Relaxed structures: MgLaRu2Ge2

One point defect at a time was put into MgLaRu2Ge2: Ge-on-Mg antisite; Ge-on-Ru antisite. The perfect cell has 24 atoms. Its lattice was held, and the atoms relaxed.

A neutral Ge-on-Mg antisite in MgLaRu2Ge2 (P4mm), 24-atom cell, relaxed in r2SCAN:
{"group": "I4mm", "cell": {"a": 8.607, "c": 12.931}, "sites": [["Ge", "2a", 0, 0, 0.3154], ["Ge", "2a", 0, 0, 0.5468], ["Ge", "2a", 0, 0, 0.8229], ["Ge", "4b", 0, 0.5, 0.3214], ["Ge", "8c", 0.244, 0.244, 0.0124], ["La", "8c", 0.247, 0.247, 0.7489], ["Mg", "2a", 0, 0, 0.0645], ["Mg", "4b", 0, 0.5, 0.0612], ["Ru", "8d", 0, 0.2451, 0.4261], ["Ru", "8d", 0, 0.2502, 0.9177]]}

A neutral Ge-on-Mg antisite in MgLaRu2Ge2 (P4mm), 24-atom cell, relaxed in PBEsol:
{"group": "I4mm", "cell": {"a": 8.538, "c": 12.816}, "sites": [["Ge", "2a", 0, 0, 0.0498], ["Ge", "2a", 0, 0, 0.3192], ["Ge", "2a", 0, 0, 0.8143], ["Ge", "4b", 0, 0.5, 0.3191], ["Ge", "8c", 0.2442, 0.2442, 0.5131], ["La", "8c", 0.2476, 0.2476, 0.249], ["Mg", "2a", 0, 0, 0.568], ["Mg", "4b", 0, 0.5, 0.0656], ["Ru", "8d", 0, 0.2456, 0.925], ["Ru", "8d", 0, 0.25, 0.4165]]}

A neutral Ge-on-Ru antisite in MgLaRu2Ge2 (P4mm), 24-atom cell, relaxed in r2SCAN:
{"group": "Imm2", "cell": {"a": 8.607, "b": 8.607, "c": 12.931}, "sites": [["Ge", "2b", 0, 0.5, 0.1554], ["Ge", "4c", 0.2357, 0, 0.561], ["Ge", "4c", 0.2473, 0, 0.0728], ["Ge", "4d", 0, 0.2494, 0.7615], ["Ge", "4d", 0, 0.2526, 0.2676], ["La", "4d", 0, 0.2448, 0.9974], ["La", "4d", 0, 0.2581, 0.4998], ["Mg", "4c", 0.247, 0, 0.3154], ["Mg", "4c", 0.249, 0, 0.8142], ["Ru", "2a", 0, 0, 0.1765], ["Ru", "2a", 0, 0, 0.6705], ["Ru", "2b", 0, 0.5, 0.6711], ["Ru", "8e", 0.2493, 0.2501, 0.1705]]}

A neutral Ge-on-Ru antisite in MgLaRu2Ge2 (P4mm), 24-atom cell, relaxed in PBEsol:
{"group": "Imm2", "cell": {"a": 8.538, "b": 8.538, "c": 12.816}, "sites": [["Ge", "2a", 0, 0, 0.1572], ["Ge", "4c", 0.237, 0.5, 0.5593], ["Ge", "4c", 0.2472, 0.5, 0.0696], ["Ge", "4d", 0, 0.2495, 0.2686], ["Ge", "4d", 0, 0.2504, 0.7623], ["La", "4d", 0, 0.2422, 0.5], ["La", "4d", 0, 0.2538, 0.9972], ["Mg", "4c", 0.2477, 0.5, 0.8183], ["Mg", "4c", 0.248, 0.5, 0.3182], ["Ru", "2a", 0, 0, 0.6694], ["Ru", "2b", 0, 0.5, 0.174], ["Ru", "2b", 0, 0.5, 0.6695], ["Ru", "8e", 0.2491, 0.25, 0.1694]]}
